Relaxed structures: CdZn5SeTe5

Biaxial strain was applied to CdZn5SeTe5 in the (11-20) plane. Positive strain is tensile. Indices refer to the conventional cell of the ordered crystal (P3m1). The atoms and the rest of the lattice relaxed, so that the only stress is the imposed one.

CdZn5SeTe5 (P3m1), +0.8% biaxial strain in the (11-20) plane, relaxed in PBEsol:
{"group": "Cm", "cell": {"a": 7.461, "b": 4.246, "c": 21.369, "beta": 90.0}, "sites": [["Cd", "2a", 0.1671, 0.5, 0.6677], ["Se", "2a", 0.1646, 0.5, 0.8803], ["Te", "2a", 0.1648, 0.5, 0.5368], ["Te", "2a", 0.1649, 0.5, 0.2045], ["Te", "2a", 0.3352, 0, 0.3707], ["Te", "2a", 0.3353, 0, 0.0383], ["Te", "2a", 0.3361, 0, 0.7244], ["Zn", "2a", 0.1668, 0.5, 0.328], ["Zn", "2a", 0.1669, 0.5, 0.9954], ["Zn", "2a", 0.3318, 0, 0.8479], ["Zn", "2a", 0.3332, 0, 0.4943], ["Zn", "2a", 0.3333, 0, 0.1618]]}

CdZn5SeTe5 (P3m1), +1.6% biaxial strain in the (11-20) plane, relaxed in PBEsol:
{"group": "Cm", "cell": {"a": 7.52, "b": 4.221, "c": 21.538, "beta": 90.0}, "sites": [["Cd", "2a", 0.1672, 0.5, 0.6676], ["Se", "2a", 0.1628, 0.5, 0.8806], ["Te", "2a", 0.1631, 0.5, 0.5369], ["Te", "2a", 0.1632, 0.5, 0.2046], ["Te", "2a", 0.3371, 0, 0.0385], ["Te", "2a", 0.3372, 0, 0.3708], ["Te", "2a", 0.3384, 0, 0.7245], ["Zn", "2a", 0.1671, 0.5, 0.9953], ["Zn", "2a", 0.1672, 0.5, 0.3278], ["Zn", "2a", 0.3305, 0, 0.8476], ["Zn", "2a", 0.3331, 0, 0.4941], ["Zn", "2a", 0.3332, 0, 0.1617]]}

CdZn5SeTe5 (P3m1), +2.4% biaxial strain in the (11-20) plane, relaxed in PBEsol:
{"group": "Cm", "cell": {"a": 7.579, "b": 4.198, "c": 21.708, "beta": 90.0}, "sites": [["Cd", "2a", 0.167, 0.5, 0.6675], ["Se", "2a", 0.1615, 0.5, 0.8808], ["Te", "2a", 0.1617, 0.5, 0.5371], ["Te", "2a", 0.1619, 0.5, 0.2048], ["Te", "2a", 0.3386, 0, 0.3709], ["Te", "2a", 0.3388, 0, 0.0387], ["Te", "2a", 0.3402, 0, 0.7245], ["Zn", "2a", 0.1673, 0.5, 0.3277], ["Zn", "2a", 0.1674, 0.5, 0.9952], ["Zn", "2a", 0.3292, 0, 0.8474], ["Zn", "2a", 0.3331, 0, 0.4939], ["Zn", "2a", 0.3332, 0, 0.1615]]}

CdZn5SeTe5 (P3m1), +2.4% biaxial strain in the (11-20) plane, other dimensions held, relaxed in PBEsol:
{"group": "Cm", "cell": {"a": 7.579, "b": 4.273, "c": 21.708, "beta": 90.0}, "sites": [["Cd", "2a", 0.1668, 0.5, 0.668], ["Se", "2a", 0.1639, 0.5, 0.8806], ["Te", "2a", 0.1638, 0.5, 0.537], ["Te", "2a", 0.164, 0.5, 0.2045], ["Te", "2a", 0.3363, 0, 0.3708], ["Te", "2a", 0.3366, 0, 0.0384], ["Te", "2a", 0.3371, 0, 0.724], ["Zn", "2a", 0.1671, 0.5, 0.328], ["Zn", "2a", 0.1674, 0.5, 0.9953], ["Zn", "2a", 0.3307, 0, 0.8474], ["Zn", "2a", 0.3331, 0, 0.4943], ["Zn", "2a", 0.3332, 0, 0.1618]]}
